Computed properties of YZrCu2Al2 (P-6m2)

This crystal was modelled from YZrCu2Ga2 (P-6m2) by replacing Ga by Al.

Structure relaxed by r2SCAN in a DFT program. Relaxed separately: the hybrid HSE06, PBEsol and the machine-learned potential PET-MAD-S 1.6.

Computing times, on virtual CPUs of a shared AMD EPYC server
Method | k-points | One run
r2SCAN | 10×10×6 | 45 s on 1 CPU
PBEsol | 10×10×6 | 29 s on 1 CPU
r2SCAN+SOC | 10×10×6 | 89 s on 1 CPU
HSE06 | 8×8×5 | 62 s on 4 CPUs
PET-MAD-S 1.6 | n/a | under 1 s on 1 CPU
One run is the wall time to compute the 6-atom cell from scratch, at fixed geometry with those k-points, plus any analysis of its bands, orbitals and charges, which differs between methods.

HSE06 tends to make a metal's bands too wide and its moments too large, so a GGA is often nearer to measurement. The density of states is a broadened average over interpolated bands, and can be 20% or more from the value at the Fermi level itself.

Formation energy (eV/atom): r2SCAN gives −0.445, HSE06 gives −0.439, PBEsol gives −0.408, PET-MAD-S 1.6 gives −0.442
Volume per atom (Å³): r2SCAN gives 18.40, HSE06 gives 18.59, PBEsol gives 17.96, PET-MAD-S 1.6 gives 18.44
Bulk modulus (GPa): HSE06 gives 92, PBEsol gives 98, PET-MAD-S 1.6 gives 86
Density of states at E_F (states/eV per atom): r2SCAN gives 0.81, HSE06 gives 0.65, PBEsol gives 0.82
Shear modulus (GPa): HSE06 gives 59, PBEsol gives 56, PET-MAD-S 1.6 gives 53
Debye temperature from elasticity (K): HSE06 gives 414, PBEsol gives 399, PET-MAD-S 1.6 gives 392
Highest phonon at Γ (cm⁻¹): r2SCAN gives 324, HSE06 gives 319, PBEsol gives 324, PET-MAD-S 1.6 gives 314

It has no band gap in r2SCAN, and the states at the Fermi level are mainly Y d and Zr d. It has none in HSE06 either.

At 0 K, r2SCAN finds no imaginary vibration at the zone centre.

The crystal is hexagonal (P-6m2). Its primitive cell in POSCAR format:
YZrCu2Al2
1.0
4.3021 0 0
-2.1511 3.7257 0
0 0 6.8877
Cu Al Y Zr
2 2 1 1
Direct
0.3333 0.6667 0.296
0.3333 0.6667 0.704
0.6667 0.3333 0.2789
0.6667 0.3333 0.7211
0 0 0
0 0 0.5